Relaxed structures: Ge2Sn3

Biaxial strain was applied to Ge2Sn3 in the (0001) plane. Positive strain is tensile. Indices refer to the conventional cell of the ordered crystal (R3m). On the cubic axes of the simpler crystal in which Sn and Ge aren't told apart, (0001) is of the type {111}. The atoms and the rest of the lattice relaxed, so that the only stress is the imposed one.

Ge2Sn3 (R3m), relaxed in SG4 (VASP):
{"group": "R3m", "cell": {"a": 4.381, "c": 53.537}, "sites": [["Ge", "3a", 0, 0, 0.0514], ["Ge", "3a", 0, 0, 0.3004], ["Ge", "3a", 0, 0, 0.4497], ["Ge", "3a", 0, 0, 0.8481], ["Sn", "3a", 0, 0, 0.1009], ["Sn", "3a", 0, 0, 0.2512], ["Sn", "3a", 0, 0, 0.4992], ["Sn", "3a", 0, 0, 0.6494], ["Sn", "3a", 0, 0, 0.7024], ["Sn", "3a", 0, 0, 0.8973]]}

Ge2Sn3 (R3m), relaxed in LC-ωPBE (our DFT code):
{"group": "R3m", "cell": {"a": 4.28, "c": 52.793}, "sites": [["Ge", "3a", 0, 0, 0.1513], ["Ge", "3a", 0, 0, 0.5499], ["Ge", "3a", 0, 0, 0.7001], ["Ge", "3a", 0, 0, 0.9485], ["Sn", "3a", 0, 0, 0.1024], ["Sn", "3a", 0, 0, 0.298], ["Sn", "3a", 0, 0, 0.3507], ["Sn", "3a", 0, 0, 0.5007], ["Sn", "3a", 0, 0, 0.7491], ["Sn", "3a", 0, 0, 0.8993]]}

Ge2Sn3 (R3m), +1.5% biaxial strain in the (0001) plane, relaxed in r2SCAN (our DFT code):
{"group": "R3m", "cell": {"a": 4.47, "c": 53.467}, "sites": [["Ge", "3a", 0, 0, 0.1519], ["Ge", "3a", 0, 0, 0.5504], ["Ge", "3a", 0, 0, 0.6996], ["Ge", "3a", 0, 0, 0.9488], ["Sn", "3a", 0, 0, 0.1023], ["Sn", "3a", 0, 0, 0.2975], ["Sn", "3a", 0, 0, 0.3509], ["Sn", "3a", 0, 0, 0.5006], ["Sn", "3a", 0, 0, 0.7492], ["Sn", "3a", 0, 0, 0.8989]]}

Ge2Sn3 (R3m), +1.5% biaxial strain in the (0001) plane, relaxed in PBEsol (our DFT code):
{"group": "R3m", "cell": {"a": 4.458, "c": 53.225}, "sites": [["Ge", "3a", 0, 0, 0.152], ["Ge", "3a", 0, 0, 0.5505], ["Ge", "3a", 0, 0, 0.6995], ["Ge", "3a", 0, 0, 0.9489], ["Sn", "3a", 0, 0, 0.1023], ["Sn", "3a", 0, 0, 0.2974], ["Sn", "3a", 0, 0, 0.3509], ["Sn", "3a", 0, 0, 0.5005], ["Sn", "3a", 0, 0, 0.7492], ["Sn", "3a", 0, 0, 0.8989]]}

Ge2Sn3 (R3m), +1.5% biaxial strain in the (0001) plane, relaxed in HSE06 (our DFT code):
{"group": "R3m", "cell": {"a": 4.454, "c": 53.628}, "sites": [["Ge", "3a", 0, 0, 0.0513], ["Ge", "3a", 0, 0, 0.3], ["Ge", "3a", 0, 0, 0.4499], ["Ge", "3a", 0, 0, 0.8484], ["Sn", "3a", 0, 0, 0.101], ["Sn", "3a", 0, 0, 0.2505], ["Sn", "3a", 0, 0, 0.4995], ["Sn", "3a", 0, 0, 0.6492], ["Sn", "3a", 0, 0, 0.7023], ["Sn", "3a", 0, 0, 0.8979]]}

Ge2Sn3 (R3m), +1.5% biaxial strain in the (0001) plane, relaxed in LC-ωPBE (our DFT code):
{"group": "R3m", "cell": {"a": 4.345, "c": 52.491}, "sites": [["Ge", "3a", 0, 0, 0.1513], ["Ge", "3a", 0, 0, 0.55], ["Ge", "3a", 0, 0, 0.7001], ["Ge", "3a", 0, 0, 0.9487], ["Sn", "3a", 0, 0, 0.1019], ["Sn", "3a", 0, 0, 0.298], ["Sn", "3a", 0, 0, 0.351], ["Sn", "3a", 0, 0, 0.5004], ["Sn", "3a", 0, 0, 0.7495], ["Sn", "3a", 0, 0, 0.8992]]}

Ge2Sn3 (R3m), +1.5% biaxial strain in the (0001) plane, relaxed in LDA (CP2K):
{"group": "R3m", "cell": {"a": 4.383, "c": 52.41}, "sites": [["Ge", "3a", 0, 0, 0.1517], ["Ge", "3a", 0, 0, 0.5504], ["Ge", "3a", 0, 0, 0.6996], ["Ge", "3a", 0, 0, 0.9489], ["Sn", "3a", 0, 0, 0.102], ["Sn", "3a", 0, 0, 0.2977], ["Sn", "3a", 0, 0, 0.3508], ["Sn", "3a", 0, 0, 0.5005], ["Sn", "3a", 0, 0, 0.7493], ["Sn", "3a", 0, 0, 0.899]]}

Ge2Sn3 (R3m), +3% biaxial strain in the (0001) plane, relaxed in r2SCAN (our DFT code):
{"group": "R3m", "cell": {"a": 4.536, "c": 53.131}, "sites": [["Ge", "3a", 0, 0, 0.051], ["Ge", "3a", 0, 0, 0.3005], ["Ge", "3a", 0, 0, 0.4495], ["Ge", "3a", 0, 0, 0.848], ["Sn", "3a", 0, 0, 0.1012], ["Sn", "3a", 0, 0, 0.2505], ["Sn", "3a", 0, 0, 0.4997], ["Sn", "3a", 0, 0, 0.6489], ["Sn", "3a", 0, 0, 0.7027], ["Sn", "3a", 0, 0, 0.898]]}

Ge2Sn3 (R3m), +3% biaxial strain in the (0001) plane, relaxed in PBEsol (our DFT code):
{"group": "R3m", "cell": {"a": 4.524, "c": 52.825}, "sites": [["Ge", "3a", 0, 0, 0.1522], ["Ge", "3a", 0, 0, 0.5507], ["Ge", "3a", 0, 0, 0.6992], ["Ge", "3a", 0, 0, 0.9492], ["Sn", "3a", 0, 0, 0.102], ["Sn", "3a", 0, 0, 0.2972], ["Sn", "3a", 0, 0, 0.3511], ["Sn", "3a", 0, 0, 0.5003], ["Sn", "3a", 0, 0, 0.7495], ["Sn", "3a", 0, 0, 0.8987]]}

Ge2Sn3 (R3m), +3% biaxial strain in the (0001) plane, relaxed in HSE06 (our DFT code):
{"group": "R3m", "cell": {"a": 4.52, "c": 53.322}, "sites": [["Ge", "3a", 0, 0, 0.1517], ["Ge", "3a", 0, 0, 0.5504], ["Ge", "3a", 0, 0, 0.7001], ["Ge", "3a", 0, 0, 0.9488], ["Sn", "3a", 0, 0, 0.1018], ["Sn", "3a", 0, 0, 0.2974], ["Sn", "3a", 0, 0, 0.3509], ["Sn", "3a", 0, 0, 0.5004], ["Sn", "3a", 0, 0, 0.7499], ["Sn", "3a", 0, 0, 0.8987]]}

Ge2Sn3 (R3m), +3% biaxial strain in the (0001) plane, relaxed in LC-ωPBE (our DFT code):
{"group": "R3m", "cell": {"a": 4.409, "c": 52.233}, "sites": [["Ge", "3a", 0, 0, 0.1513], ["Ge", "3a", 0, 0, 0.55], ["Ge", "3a", 0, 0, 0.7], ["Ge", "3a", 0, 0, 0.9489], ["Sn", "3a", 0, 0, 0.1016], ["Sn", "3a", 0, 0, 0.2979], ["Sn", "3a", 0, 0, 0.3512], ["Sn", "3a", 0, 0, 0.5001], ["Sn", "3a", 0, 0, 0.7498], ["Sn", "3a", 0, 0, 0.8991]]}

Ge2Sn3 (R3m), +3% biaxial strain in the (0001) plane, relaxed in LDA (CP2K):
{"group": "R3m", "cell": {"a": 4.448, "c": 52.091}, "sites": [["Ge", "3a", 0, 0, 0.0509], ["Ge", "3a", 0, 0, 0.3005], ["Ge", "3a", 0, 0, 0.4495], ["Ge", "3a", 0, 0, 0.8481], ["Sn", "3a", 0, 0, 0.1011], ["Sn", "3a", 0, 0, 0.2504], ["Sn", "3a", 0, 0, 0.4997], ["Sn", "3a", 0, 0, 0.649], ["Sn", "3a", 0, 0, 0.7025], ["Sn", "3a", 0, 0, 0.8982]]}

Ge2Sn3 (R3m), +4.5% biaxial strain in the (0001) plane, relaxed in r2SCAN (our DFT code):
{"group": "R3m", "cell": {"a": 4.602, "c": 52.795}, "sites": [["Ge", "3a", 0, 0, 0.1521], ["Ge", "3a", 0, 0, 0.5507], ["Ge", "3a", 0, 0, 0.6993], ["Ge", "3a", 0, 0, 0.9492], ["Sn", "3a", 0, 0, 0.1017], ["Sn", "3a", 0, 0, 0.2971], ["Sn", "3a", 0, 0, 0.3513], ["Sn", "3a", 0, 0, 0.5001], ["Sn", "3a", 0, 0, 0.7498], ["Sn", "3a", 0, 0, 0.8986]]}

Ge2Sn3 (R3m), +4.5% biaxial strain in the (0001) plane, relaxed in PBEsol (our DFT code):
{"group": "R3m", "cell": {"a": 4.59, "c": 52.488}, "sites": [["Ge", "3a", 0, 0, 0.1523], ["Ge", "3a", 0, 0, 0.5508], ["Ge", "3a", 0, 0, 0.6991], ["Ge", "3a", 0, 0, 0.9494], ["Sn", "3a", 0, 0, 0.1017], ["Sn", "3a", 0, 0, 0.297], ["Sn", "3a", 0, 0, 0.3514], ["Sn", "3a", 0, 0, 0.5], ["Sn", "3a", 0, 0, 0.7498], ["Sn", "3a", 0, 0, 0.8985]]}

Ge2Sn3 (R3m), +4.5% biaxial strain in the (0001) plane, relaxed in SG4 (VASP):
{"group": "R3m", "cell": {"a": 4.578, "c": 52.29}, "sites": [["Ge", "3a", 0, 0, 0.0506], ["Ge", "3a", 0, 0, 0.301], ["Ge", "3a", 0, 0, 0.4491], ["Ge", "3a", 0, 0, 0.8476], ["Sn", "3a", 0, 0, 0.1015], ["Sn", "3a", 0, 0, 0.2503], ["Sn", "3a", 0, 0, 0.5], ["Sn", "3a", 0, 0, 0.6486], ["Sn", "3a", 0, 0, 0.7031], ["Sn", "3a", 0, 0, 0.8983]]}

Ge2Sn3 (R3m), +4.5% biaxial strain in the (0001) plane, relaxed in HSE06 (our DFT code):
{"group": "R3m", "cell": {"a": 4.586, "c": 52.96}, "sites": [["Ge", "3a", 0, 0, 0.152], ["Ge", "3a", 0, 0, 0.5506], ["Ge", "3a", 0, 0, 0.6995], ["Ge", "3a", 0, 0, 0.9491], ["Sn", "3a", 0, 0, 0.1017], ["Sn", "3a", 0, 0, 0.2973], ["Sn", "3a", 0, 0, 0.3513], ["Sn", "3a", 0, 0, 0.5001], ["Sn", "3a", 0, 0, 0.7498], ["Sn", "3a", 0, 0, 0.8987]]}

Ge2Sn3 (R3m), +4.5% biaxial strain in the (0001) plane, relaxed in LC-ωPBE (our DFT code):
{"group": "R3m", "cell": {"a": 4.473, "c": 51.975}, "sites": [["Ge", "3a", 0, 0, 0.051], ["Ge", "3a", 0, 0, 0.2999], ["Ge", "3a", 0, 0, 0.4498], ["Ge", "3a", 0, 0, 0.8486], ["Sn", "3a", 0, 0, 0.1012], ["Sn", "3a", 0, 0, 0.2499], ["Sn", "3a", 0, 0, 0.5], ["Sn", "3a", 0, 0, 0.6487], ["Sn", "3a", 0, 0, 0.7022], ["Sn", "3a", 0, 0, 0.8986]]}

Ge2Sn3 (R3m), +4.5% biaxial strain in the (0001) plane, relaxed in LDA (CP2K):
{"group": "R3m", "cell": {"a": 4.513, "c": 51.748}, "sites": [["Ge", "3a", 0, 0, 0.152], ["Ge", "3a", 0, 0, 0.5507], ["Ge", "3a", 0, 0, 0.6993], ["Ge", "3a", 0, 0, 0.9493], ["Sn", "3a", 0, 0, 0.1015], ["Sn", "3a", 0, 0, 0.2973], ["Sn", "3a", 0, 0, 0.3512], ["Sn", "3a", 0, 0, 0.5001], ["Sn", "3a", 0, 0, 0.7499], ["Sn", "3a", 0, 0, 0.8987]]}

Ge2Sn3 (R3m), +4.5% biaxial strain in the (0001) plane, other dimensions held, relaxed in r2SCAN (our DFT code):
{"group": "R3m", "cell": {"a": 4.602, "c": 53.842}, "sites": [["Ge", "3a", 0, 0, 0.1518], ["Ge", "3a", 0, 0, 0.5504], ["Ge", "3a", 0, 0, 0.6997], ["Ge", "3a", 0, 0, 0.9489], ["Sn", "3a", 0, 0, 0.1019], ["Sn", "3a", 0, 0, 0.2973], ["Sn", "3a", 0, 0, 0.3512], ["Sn", "3a", 0, 0, 0.5003], ["Sn", "3a", 0, 0, 0.7496], ["Sn", "3a", 0, 0, 0.8988]]}

Ge2Sn3 (R3m), +4.5% biaxial strain in the (0001) plane, other dimensions held, relaxed in PBEsol (our DFT code):
{"group": "R3m", "cell": {"a": 4.59, "c": 53.672}, "sites": [["Ge", "3a", 0, 0, 0.152], ["Ge", "3a", 0, 0, 0.5505], ["Ge", "3a", 0, 0, 0.6995], ["Ge", "3a", 0, 0, 0.9491], ["Sn", "3a", 0, 0, 0.1019], ["Sn", "3a", 0, 0, 0.2973], ["Sn", "3a", 0, 0, 0.3512], ["Sn", "3a", 0, 0, 0.5003], ["Sn", "3a", 0, 0, 0.7496], ["Sn", "3a", 0, 0, 0.8988]]}

Ge2Sn3 (R3m), +4.5% biaxial strain in the (0001) plane, other dimensions held, relaxed in HSE06 (our DFT code):
{"group": "R3m", "cell": {"a": 4.586, "c": 54.013}, "sites": [["Ge", "3a", 0, 0, 0.1517], ["Ge", "3a", 0, 0, 0.5503], ["Ge", "3a", 0, 0, 0.6999], ["Ge", "3a", 0, 0, 0.9488], ["Sn", "3a", 0, 0, 0.1019], ["Sn", "3a", 0, 0, 0.2975], ["Sn", "3a", 0, 0, 0.3511], ["Sn", "3a", 0, 0, 0.5003], ["Sn", "3a", 0, 0, 0.7497], ["Sn", "3a", 0, 0, 0.8988]]}

Ge2Sn3 (R3m), +4.5% biaxial strain in the (0001) plane, other dimensions held, relaxed in LC-ωPBE (our DFT code):
{"group": "R3m", "cell": {"a": 4.473, "c": 52.775}, "sites": [["Ge", "3a", 0, 0, 0.0512], ["Ge", "3a", 0, 0, 0.2997], ["Ge", "3a", 0, 0, 0.45], ["Ge", "3a", 0, 0, 0.8488], ["Sn", "3a", 0, 0, 0.101], ["Sn", "3a", 0, 0, 0.25], ["Sn", "3a", 0, 0, 0.4998], ["Sn", "3a", 0, 0, 0.6488], ["Sn", "3a", 0, 0, 0.7021], ["Sn", "3a", 0, 0, 0.8985]]}

Ge2Sn3 (R3m), +4.5% biaxial strain in the (0001) plane, other dimensions held, relaxed in LDA (CP2K):
{"group": "R3m", "cell": {"a": 4.513, "c": 52.82}, "sites": [["Ge", "3a", 0, 0, 0.1517], ["Ge", "3a", 0, 0, 0.5504], ["Ge", "3a", 0, 0, 0.6996], ["Ge", "3a", 0, 0, 0.9491], ["Sn", "3a", 0, 0, 0.1017], ["Sn", "3a", 0, 0, 0.2976], ["Sn", "3a", 0, 0, 0.351], ["Sn", "3a", 0, 0, 0.5003], ["Sn", "3a", 0, 0, 0.7497], ["Sn", "3a", 0, 0, 0.8989]]}
